Relaxed structures: Bi

Films of Bi with (11-20) faces were cut to different thicknesses. Each has the bulk's composition, and bare surfaces. The in-plane lattice was held at the bulk's, and all atoms relaxed.

Bi (R-3m), relaxed in WC (SIESTA):
{"group": "R-3m", "cell": {"a": 4.553, "c": 11.689}, "sites": [["Bi", "6c", 0, 0, 0.2632]]}

The (11-20) surface of Bi (R-3m), 6.9 Å film, relaxed in WC (SIESTA):
6
Lattice="6.5428 0.0955 0 -0.2768 4.6919 0 0 0 17.5831" pbc="T T F"
Bi 1.433 0.093 6.627
Bi 4.833 4.694 6.627
Bi 4.689 2.347 8.792
Bi 1.578 2.44 8.792
Bi 1.433 0.093 10.956
Bi 4.833 4.694 10.956

The (11-20) surface of Bi (R-3m), 9.2 Å film, relaxed in WC (SIESTA):
8
Lattice="6.5428 0.0955 0 -0.2768 4.6919 0 0 0 19.8747" pbc="T T F"
Bi 5.019 0.16 6.627
Bi 1.247 4.628 6.627
Bi 1.599 2.262 8.613
Bi 4.667 2.525 8.613
Bi 1.534 0.131 11.261
Bi 4.732 4.656 11.261
Bi 4.657 2.329 13.248
Bi 1.609 2.458 13.248

The (11-20) surface of Bi (R-3m), 11.5 Å film, relaxed in WC (SIESTA):
10
Lattice="6.5428 0.0955 0 -0.2768 4.6919 0 0 0 22.1662" pbc="T T F"
Bi 1.467 0.115 6.68
Bi 4.799 4.672 6.68
Bi 4.678 2.327 8.761
Bi 1.588 2.461 8.761
Bi 1.467 0.111 11.083
Bi 4.799 4.676 11.083
Bi 4.678 2.327 13.406
Bi 1.588 2.461 13.406
Bi 1.467 0.115 15.487
Bi 4.799 4.672 15.487

The (11-20) surface of Bi (R-3m), 13.7 Å film, relaxed in WC (SIESTA):
12
Lattice="6.5428 0.0955 0 -0.2768 4.6919 0 0 0 24.4578" pbc="T T F"
Bi 5.029 0.23 6.649
Bi 1.237 4.557 6.649
Bi 1.605 2.187 8.648
Bi 4.661 2.6 8.648
Bi 1.524 0.047 11.207
Bi 4.742 4.74 11.207
Bi 1.609 2.347 13.251
Bi 4.657 2.441 13.251
Bi 1.528 0.206 15.81
Bi 4.738 4.581 15.81
Bi 4.647 2.259 17.809
Bi 1.619 2.528 17.809
